SrNiPdGeSi (Pma2)

This crystal was derived from SrPd2GaSi (P4/nmm) by making a 2 + 2 superlattice of Pd and Ni (110) planes (on the ordered crystal's own axes), then replacing Ga by Ge.

How was it computed?
The geometry is from r2SCAN (our DFT code, 500 eV cutoff) under symmetry constraints. Values from the hybrid HSE06 (our DFT code), PBEsol (our DFT code) and the machine-learned potential MACE-MPA-0 follow a separate relaxation.

Computing times, on virtual CPUs of a shared AMD EPYC server
Method | k-points | One run
r2SCAN (our DFT code) | 6×6×4 | 3.5 min on 2 CPUs
r2SCAN (VASP) | 6×6×4 | not given
PBEsol (our DFT code) | 6×6×4 | 2.4 min on 2 CPUs
r2SCAN (our DFT code, second run) | 6×6×4 | 2.7 min on 2 CPUs
HSE06 (our DFT code) | 6×6×4 | 2.4 min on 16 CPUs
MACE-MPA-0 | n/a | under 1 s on 1 CPU
One run is the wall time to compute the 20-atom cell from scratch, at fixed geometry with those k-points, plus any analysis of its bands, orbitals and charges, which differs between methods.

The properties listed below are for a state with no moment on Ni. HSE06 tends to make a metal's bands too wide and its moments too large, so a GGA is often nearer to measurement. The density of states is a broadened average over interpolated bands, and can be 20% or more from the value at the Fermi level itself.

What does the calculation predict?
Property | r2SCAN | HSE06 | PBEsol | MACE-MPA-0
Formation energy (eV/atom) | −0.624 | −0.636 | −0.660 | −0.617
Volume per atom (Å³) | 17.86 | 17.84 | 17.45 | 18.30
Bulk modulus (GPa) | n/a | n/a | n/a | 87
Density of states within 0.4 eV of E_F (states/eV per atom) | 0.50 | 0.39 | 0.53 | n/a

It has no band gap in r2SCAN. It has none in HSE06 either.

What is known of its stability?
At 0 K, MACE-MPA-0 finds no imaginary vibration in a supercell of 80 atoms.

Where are the atoms?
data_SrNiPdGeSi
_symmetry_space_group_name_H-M 'Pma2'
_symmetry_Int_Tables_number 28
_cell_length_a 5.982
_cell_length_b 9.803
_cell_length_c 6.092
_cell_angle_alpha 90
_cell_angle_beta 90
_cell_angle_gamma 90
loop_
_atom_site_label
_atom_site_fract_x
_atom_site_fract_y
_atom_site_fract_z
Si1 0.25 0.1196 0.2283
Si2 0.75 0.1114 0.7732
Ge1 0 0.5 0.0271
Ge2 0 0.5 0.4715
Sr1 0.75 0.2431 0.2529
Sr2 0.25 0.2562 0.7466
Ni1 0 0 0.0014
Pd1 0 0 0.5013
Ni2 0.25 0.3623 0.248
Pd2 0.25 0.6286 0.7498